Relaxed structures: Bi2O2S

In Bi2O2S, every S atom was replaced by Se or Te. Each began in the structure of Bi2O2S, and the atoms and the lattice relaxed within its symmetry.

Bi2O2S (Pnnm), relaxed in PBEsol (VASP):
{"group": "Pnnm", "cell": {"a": 3.822, "b": 11.907, "c": 3.82}, "sites": [["Bi", "4g", 0.0247, 0.3579, 0], ["O", "4g", 0.0181, 0.2499, 0.5], ["S", "2a", 0, 0, 0]]}

Bi2O2S (Pnnm), relaxed in N12 (VASP):
{"group": "Pnnm", "cell": {"a": 3.827, "b": 11.921, "c": 3.816}, "sites": [["Bi", "4g", 0.0337, 0.3567, 0], ["O", "4g", 0.0239, 0.2497, 0.5], ["S", "2a", 0, 0, 0]]}

Bi2O2Se (I4/mmm), relaxed in PBEsol (VASP):
{"group": "I4/mmm", "cell": {"a": 3.874, "c": 12.15}, "sites": [["Bi", "4e", 0, 0, 0.3543], ["O", "4d", 0, 0.5, 0.25], ["Se", "2a", 0, 0, 0]]}

Bi2O2Se (I4/mmm), relaxed in N12 (VASP):
{"group": "I4/mmm", "cell": {"a": 3.876, "c": 12.184}, "sites": [["Bi", "4e", 0, 0, 0.3531], ["O", "4d", 0, 0.5, 0.25], ["Se", "2a", 0, 0, 0]]}

Bi2O2Te (I4/mmm), relaxed in PBEsol (VASP):
{"group": "I4/mmm", "cell": {"a": 3.968, "c": 12.63}, "sites": [["Bi", "4e", 0, 0, 0.3477], ["O", "4d", 0, 0.5, 0.25], ["Te", "2a", 0, 0, 0]]}

Bi2O2Te (I4/mmm), relaxed in N12 (VASP):
{"group": "I4/mmm", "cell": {"a": 3.97, "c": 12.625}, "sites": [["Bi", "4e", 0, 0, 0.3468], ["O", "4d", 0, 0.5, 0.25], ["Te", "2a", 0, 0, 0]]}

Bi2O2Se (Immm), held on the lattice of Bi2O2S, relaxed in PBEsol (VASP):
{"group": "Immm", "cell": {"a": 3.819, "b": 3.822, "c": 11.906}, "sites": [["Bi", "4i", 0, 0, 0.3566], ["O", "4j", 0, 0.5, 0.2501], ["Se", "2a", 0, 0, 0]]}

Bi2O2Se (Immm), held on the lattice of Bi2O2S, relaxed in N12 (VASP):
{"group": "Immm", "cell": {"a": 3.817, "b": 3.825, "c": 11.919}, "sites": [["Bi", "4i", 0, 0, 0.3555], ["O", "4j", 0, 0.5, 0.2501], ["Se", "2a", 0, 0, 0]]}
